Orthorhombic CoAg2Cu4Al from first principles

This crystal was modelled from NiAg2Cu4Al (Pmm2; itself made from Cu3Al by substitution) by replacing Ni by Co.

Method
PBEsol: plane-wave DFT (VASP), gave the structure
SevenNet-l3i5: machine-learned potential, relaxed for itself

Computing times, on virtual CPUs of a shared server
Method | k-points | One run
PBEsol (VASP) | 9×8×9 | 3.8 min on 8 CPUs
SevenNet-l3i5 | n/a | under 1 s on 1 CPU
One run is the wall time to compute the 8-atom cell from scratch, at fixed geometry with those k-points, plus any analysis of its bands, orbitals and charges, which differs between methods.

The density of states is a broadened average over interpolated bands, and can be 20% or more from the value at the Fermi level itself. The spins were started parallel, and another order may lie lower.

Structure
The crystal is orthorhombic (Pmm2). Its primitive cell in JSON:
{"lattice_angstrom": [[4.2621, 0.0, 0.0], [0.0, 5.3132, 0.0], [0.0, 0.0, 4.5952]], "species": ["Al", "Co", "Cu", "Cu", "Cu", "Cu", "Ag", "Ag"], "fractional": [[0.0, 0.0, 0.6488], [0.5, 0.5, 0.3382], [0.0, 0.5, 0.6468], [0.5, 0.0, 0.3314], [0.0, 0.2576, 0.1786], [0.0, 0.7424, 0.1786], [0.5, 0.2515, 0.8388], [0.5, 0.7485, 0.8388]]}

Properties
Property | Method and value
Formation energy (eV/atom) | PBEsol gives 0.098, SevenNet-l3i5 gives 0.091
Spin moment per atom (μB) | PBEsol gives 0.19
Volume per atom (Å³) | PBEsol gives 13.01, SevenNet-l3i5 gives 13.67
Bulk modulus (GPa) | SevenNet-l3i5 gives 132
Density of states at E_F (states/eV per atom) | PBEsol gives 0.71

It has no band gap in PBEsol, and the states at the Fermi level are mainly Co d.

Stability
At 0 K, SevenNet-l3i5 finds no imaginary vibration in a supercell of 64 atoms. In PBEsol it is unstable against its elements.